Computed properties of CsNaSe (F-43m)

CsNaSe was modelled from RbLiSe (F-43m; itself made from Li2S by substitution) by replacing Li by Na, then replacing Rb by Cs.

How was it computed?
Structure relaxed by r2SCAN in the program VASP. Also run on that structure: G0W0@LDA (ABINIT) and the hybrid HSE06@PBE (GPAW). Relaxed separately: the machine-learned potential MACE-MPA-0.

A machine-learned potential finds that this structure, once disturbed, distorts and gains at least 89 meV per atom. The G0W0@LDA k-mesh misses a band edge, which was reached by a step of 0.12 eV along the r2SCAN bands.

Where are the atoms?
The crystal is cubic (F-43m). Its primitive cell in fractional coordinates:
a, b, c = 5.568, 5.568, 5.568 Å; α, β, γ = 60°, 60°, 60°
Na 0.25 0.25 0.25
Se 0 0 0
Cs 0.75 0.75 0.75

What is known of its stability?
At 0 K, r2SCAN finds it unstable against strain, though local-orbital PBE+D3(BJ)+SOC in the program SIESTA finds no imaginary vibration at the zone centre.

What does the calculation predict?
Property | Method and value
Band gap (eV) | r2SCAN gives 1.96, G0W0@LDA gives 2.62, HSE06@PBE gives 2.33
Formation energy (eV/atom) | r2SCAN gives −1.078, MACE-MPA-0 gives −0.932
Volume per atom (Å³) | r2SCAN gives 40.68, MACE-MPA-0 gives 42.23
Harmonic-mean electron mass (m_e) | r2SCAN gives 0.320
Highest TO phonon at Γ (cm⁻¹) | r2SCAN gives 111, MACE-MPA-0 gives 95

In r2SCAN the gap is indirect; the valence edge is mainly Se p.

Computing times, on virtual CPUs of a shared Intel Xeon (Granite Rapids) server
Method | k-points | One run
r2SCAN (VASP) | 7×7×7 | not given
r2SCAN (our DFT code) | 7×7×7 | not given
SCAN (GPAW) | 7×7×7 | 87 s on 1 CPU
HSE06@PBE (GPAW) | 4×4×4 | 34 s on 2 CPUs
G0W0@LDA (ABINIT) | 3×3×3 | not given
MACE-MPA-0 | n/a | under 1 s on 1 CPU
One run is the wall time to compute the 3-atom cell from scratch, at fixed geometry with those k-points, plus any analysis of its bands, orbitals and charges, which differs between methods.